Relaxed structures: Ba2TiRuO6

One point defect at a time was put into Ba2TiRuO6: Ti-on-Ba antisite; O interstitial. The perfect cell has 30 atoms. Its lattice was held, and the atoms relaxed.

Ba2TiRuO6 (P4/mmm), spin-polarized, relaxed in r2SCAN:
{"group": "P4/mmm", "cell": {"a": 3.997, "c": 8.018}, "sites": [["Ba", "2h", 0.5, 0.5, 0.2484], ["O", "2e", 0, 0.5, 0.5], ["O", "2f", 0, 0.5, 0], ["O", "2g", 0, 0, 0.2463], ["Ru", "1b", 0, 0, 0.5], ["Ti", "1a", 0, 0, 0]]}

Ba2TiRuO6 (P4/mmm), spin-polarized, relaxed in r2SCAN+D3(BJ)-ATM:
{"group": "P4/mmm", "cell": {"a": 3.989, "c": 8.001}, "sites": [["Ba", "2h", 0.5, 0.5, 0.2516], ["O", "2e", 0, 0.5, 0.5], ["O", "2f", 0, 0.5, 0], ["O", "2g", 0, 0, 0.2537], ["Ru", "1a", 0, 0, 0], ["Ti", "1b", 0, 0, 0.5]]}

A neutral Ti-on-Ba antisite in Ba2TiRuO6 (P4/mmm), 30-atom cell, spin-polarized, relaxed in r2SCAN:
{"group": "Cmm2", "cell": {"a": 5.652, "b": 16.956, "c": 8.018}, "sites": [["Ba", "2b", 0, 0.5, 0.4774], ["Ba", "4e", 0, 0.166, 0.0107], ["Ba", "4e", 0, 0.1671, 0.4986], ["O", "2a", 0, 0, 0.0114], ["O", "2a", 0, 0, 0.5099], ["O", "4c", 0.25, 0.25, 0.2549], ["O", "4c", 0.25, 0.25, 0.7532], ["O", "4e", 0, 0.334, 0.0108], ["O", "4e", 0, 0.3355, 0.5028], ["O", "8f", 0.213, 0.4279, 0.7749], ["O", "8f", 0.2461, 0.0841, 0.2552], ["Ru", "2a", 0, 0, 0.7611], ["Ru", "4e", 0, 0.3306, 0.7574], ["Ti", "2a", 0, 0, 0.2447], ["Ti", "2b", 0, 0.5, 0.8851], ["Ti", "4e", 0, 0.3359, 0.2499]]}

A neutral Ti-on-Ba antisite in Ba2TiRuO6 (P4/mmm), 30-atom cell, spin-polarized, relaxed in PBEsol (doubtful):
{"group": "Cmm2", "cell": {"a": 5.592, "b": 16.775, "c": 7.972}, "sites": [["Ba", "2b", 0, 0.5, 0.48], ["Ba", "4e", 0, 0.1655, 0.0107], ["Ba", "4e", 0, 0.1671, 0.4987], ["O", "2a", 0, 0, 0.0119], ["O", "2a", 0, 0, 0.5078], ["O", "4c", 0.25, 0.25, 0.254], ["O", "4c", 0.25, 0.25, 0.7572], ["O", "4e", 0, 0.3345, 0.5041], ["O", "4e", 0, 0.3354, 0.0091], ["O", "8f", 0.2136, 0.4276, 0.7708], ["O", "8f", 0.2462, 0.0844, 0.2568], ["Ru", "2a", 0, 0, 0.7613], ["Ru", "4e", 0, 0.331, 0.7563], ["Ti", "2a", 0, 0, 0.248], ["Ti", "2b", 0, 0.5, 0.8882], ["Ti", "4e", 0, 0.336, 0.2493]]}

A neutral Ti-on-Ba antisite in Ba2TiRuO6 (P4/mmm), 30-atom cell, spin-polarized, relaxed in r2SCAN+D3(BJ)-ATM:
{"group": "Cmm2", "cell": {"a": 5.641, "b": 16.922, "c": 8.001}, "sites": [["Ba", "2a", 0, 0, 0.522], ["Ba", "4e", 0, 0.333, 0.5011], ["Ba", "4e", 0, 0.334, 0.9895], ["O", "2b", 0, 0.5, 0.4903], ["O", "2b", 0, 0.5, 0.9888], ["O", "4c", 0.25, 0.25, 0.2473], ["O", "4c", 0.25, 0.25, 0.7452], ["O", "4e", 0, 0.1645, 0.4975], ["O", "4e", 0, 0.1658, 0.9896], ["O", "8f", 0.2131, 0.0721, 0.225], ["O", "8f", 0.2462, 0.416, 0.7449], ["Ru", "2b", 0, 0.5, 0.239], ["Ru", "4e", 0, 0.1693, 0.2426], ["Ti", "2a", 0, 0, 0.1134], ["Ti", "2b", 0, 0.5, 0.7551], ["Ti", "4e", 0, 0.1642, 0.7497]]}

A neutral O interstitial in Ba2TiRuO6 (P4/mmm), 30-atom cell, spin-polarized, relaxed in r2SCAN:
31
Lattice="0 5.6521 0 -0.0162 0 8.0185 8.4781 -2.8261 0.0171" pbc="T T T"
O 0.084 2.814 0.048
O 5.636 2.789 0.019
Ba 5.834 -0.046 0.071
Ba 8.386 2.817 0.051
Ba 2.803 2.854 0.074
O 2.482 -0.193 0.293
O 4.235 -1.412 2.048
O 7.09 -1.441 2.037
O 4.252 1.41 2.101
O 7.071 1.398 2.071
Ru 0.022 2.814 2.081
Ru 5.641 2.795 2.071
Ru 2.795 -0.033 2.181
O 1.427 1.4 2.167
O 1.382 4.217 2.181
O 5.73 2.894 4.044
O 2.894 -0.007 4.128
Ba 5.689 -0.009 4.063
O -0.003 2.793 4.103
Ba 2.842 2.809 4.074
Ba 8.427 2.816 4.089
O 4.384 1.484 5.829
Ti 2.735 -0.036 5.933
O 1.47 4.223 6.035
O 4.279 4.209 6.043
O 7.136 -1.397 6.093
Ti 8.431 -0.011 6.055
O 1.46 1.366 6.054
O 7.152 1.39 6.082
Ti 5.562 2.826 6.065
O 3.47 0.512 7.606

A neutral O interstitial in Ba2TiRuO6 (P4/mmm), 30-atom cell, spin-polarized, relaxed in PBEsol (doubtful):
31
Lattice="0 5.5918 0 -0.0161 0 7.972 8.3876 -2.7959 0.0169" pbc="T T T"
O 5.562 2.741 0.02
O 0.077 2.787 0.046
Ba 8.3 2.777 0.047
Ba 5.785 -0.063 0.066
Ba 2.76 2.855 0.081
O 2.475 -0.152 0.272
O 7.009 -1.437 2.02
O 6.993 1.377 2.047
O 4.202 -1.394 2.055
O 4.193 1.391 2.101
Ru 0.027 2.766 2.077
Ru 5.575 2.777 2.055
Ru 2.768 -0.023 2.173
O 1.398 1.379 2.155
O 1.376 4.172 2.151
Ba 5.639 -0.016 4.041
O 5.671 2.858 4.026
O 2.834 -0.021 4.102
O -0.004 2.767 4.078
Ba 2.81 2.782 4.055
Ba 8.345 2.774 4.073
O 4.316 1.447 5.751
Ti 2.753 -0.041 5.909
O 1.429 1.372 6.028
O 7.049 1.388 6.049
Ti -0.01 2.768 6.014
Ti 5.533 2.768 6.022
O 1.434 4.18 6.008
O 4.21 4.169 6.022
O 7.039 -1.396 6.057
O 3.466 0.573 7.557

A neutral O interstitial in Ba2TiRuO6 (P4/mmm), 30-atom cell, spin-polarized, relaxed in r2SCAN+D3(BJ)-ATM:
31
Lattice="0 5.6408 0 -0.0161 0 8.0015 8.4611 -2.8204 0.017" pbc="T T T"
O 0.083 2.808 0.047
O 5.623 2.78 0.019
Ba 5.823 -0.05 0.07
Ba 8.371 2.811 0.051
Ba 2.795 2.853 0.075
O 2.481 -0.187 0.286
O 4.227 -1.409 2.042
O 7.076 -1.441 2.033
O 4.242 1.406 2.098
O 7.056 1.394 2.068
Ru 0.021 2.807 2.077
Ru 5.629 2.789 2.066
Ru 2.79 -0.033 2.176
O 1.424 1.397 2.16
O 1.379 4.21 2.172
O 5.718 2.889 4.037
O 2.884 -0.009 4.12
Ba 5.678 -0.01 4.055
O -0.002 2.786 4.094
Ba 2.835 2.804 4.066
Ba 8.413 2.81 4.083
O 4.372 1.48 5.81
Ti 2.737 -0.038 5.924
Ti 8.42 -0.013 6.044
O 1.455 1.366 6.044
O 1.463 4.214 6.023
O 4.266 4.203 6.035
O 7.119 -1.397 6.08
O 7.133 1.389 6.069
Ti 5.555 2.816 6.051
O 3.469 0.523 7.59
